Relaxed structures: SiGe

In SiGe, every Ge atom was replaced by C or Sn. Each began in the structure of SiGe, and the atoms and the lattice relaxed within its symmetry.

SiGe (P-3m1), relaxed in HSE06 (VASP):
{"group": "P-3m1", "cell": {"a": 3.915, "c": 12.84}, "sites": [["Ge", "2c", 0, 0, 0.4043], ["Ge", "2d", "1/3", "2/3", 0.1538], ["Si", "2c", 0, 0, 0.0912], ["Si", "2d", "1/3", "2/3", 0.3422]]}

SiGe (P-3m1), relaxed in LDA (GPAW):
{"group": "P-3m1", "cell": {"a": 3.891, "c": 12.756}, "sites": [["Ge", "2c", 0, 0, 0.4046], ["Ge", "2d", "1/3", "2/3", 0.1539], ["Si", "2c", 0, 0, 0.0912], ["Si", "2d", "1/3", "2/3", 0.3423]]}

SiGe (P-3m1), relaxed in r2SCAN-L (VASP):
{"group": "P-3m1", "cell": {"a": 3.914, "c": 12.859}, "sites": [["Ge", "2c", 0, 0, 0.4042], ["Ge", "2d", "1/3", "2/3", 0.1538], ["Si", "2c", 0, 0, 0.0907], ["Si", "2d", "1/3", "2/3", 0.3419]]}

SiGe (P-3m1), relaxed in AM05 (SIESTA):
{"group": "P-3m1", "cell": {"a": 3.934, "c": 12.893}, "sites": [["Ge", "2c", 0, 0, 0.4041], ["Ge", "2d", "1/3", "2/3", 0.1536], ["Si", "2c", 0, 0, 0.091], ["Si", "2d", "1/3", "2/3", 0.342]]}

SiC (P-3m1), relaxed in HSE06 (VASP):
{"group": "P-3m1", "cell": {"a": 3.074, "c": 10.337}, "sites": [["C", "2c", 0, 0, 0.4221], ["C", "2d", "1/3", "2/3", 0.1764], ["Si", "2c", 0, 0, 0.1149], ["Si", "2d", "1/3", "2/3", 0.359]]}

SiC (P-3m1), relaxed in PBEsol (VASP):
{"group": "P-3m1", "cell": {"a": 3.082, "c": 10.369}, "sites": [["C", "2c", 0, 0, 0.4225], ["C", "2d", "1/3", "2/3", 0.1764], ["Si", "2c", 0, 0, 0.1147], ["Si", "2d", "1/3", "2/3", 0.3589]]}

SiC (P-3m1), relaxed in r2SCAN (VASP):
{"group": "P-3m1", "cell": {"a": 3.081, "c": 10.361}, "sites": [["C", "2c", 0, 0, 0.4215], ["C", "2d", "1/3", "2/3", 0.1762], ["Si", "2c", 0, 0, 0.1147], ["Si", "2d", "1/3", "2/3", 0.3588]]}

SiC (P-3m1), relaxed in LDA (GPAW):
{"group": "P-3m1", "cell": {"a": 3.066, "c": 10.315}, "sites": [["C", "2c", 0, 0, 0.4228], ["C", "2d", "1/3", "2/3", 0.1764], ["Si", "2c", 0, 0, 0.1146], ["Si", "2d", "1/3", "2/3", 0.359]]}

SiC (P-3m1), relaxed in r2SCAN-L (VASP):
{"group": "P-3m1", "cell": {"a": 3.081, "c": 10.358}, "sites": [["C", "2c", 0, 0, 0.4214], ["C", "2d", "1/3", "2/3", 0.176], ["Si", "2c", 0, 0, 0.1142], ["Si", "2d", "1/3", "2/3", 0.3587]]}

SiSn (P-3m1), relaxed in HSE06 (VASP):
{"group": "P-3m1", "cell": {"a": 4.238, "c": 13.88}, "sites": [["Si", "2c", 0, 0, 0.0843], ["Si", "2d", "1/3", "2/3", 0.3355], ["Sn", "2c", 0, 0, 0.3981], ["Sn", "2d", "1/3", "2/3", 0.1471]]}

SiSn (P-3m1), relaxed in PBEsol (VASP):
{"group": "P-3m1", "cell": {"a": 4.231, "c": 13.861}, "sites": [["Si", "2c", 0, 0, 0.0843], ["Si", "2d", "1/3", "2/3", 0.3355], ["Sn", "2c", 0, 0, 0.3982], ["Sn", "2d", "1/3", "2/3", 0.1472]]}

SiSn (P-3m1), relaxed in LDA (GPAW):
{"group": "P-3m1", "cell": {"a": 4.193, "c": 13.736}, "sites": [["Si", "2c", 0, 0, 0.0846], ["Si", "2d", "1/3", "2/3", 0.3358], ["Sn", "2c", 0, 0, 0.3986], ["Sn", "2d", "1/3", "2/3", 0.1475]]}

SiSn (P-3m1), relaxed in AM05 (SIESTA):
{"group": "P-3m1", "cell": {"a": 4.252, "c": 13.937}, "sites": [["Si", "2c", 0, 0, 0.0842], ["Si", "2d", "1/3", "2/3", 0.3353], ["Sn", "2c", 0, 0, 0.3981], ["Sn", "2d", "1/3", "2/3", 0.1471]]}
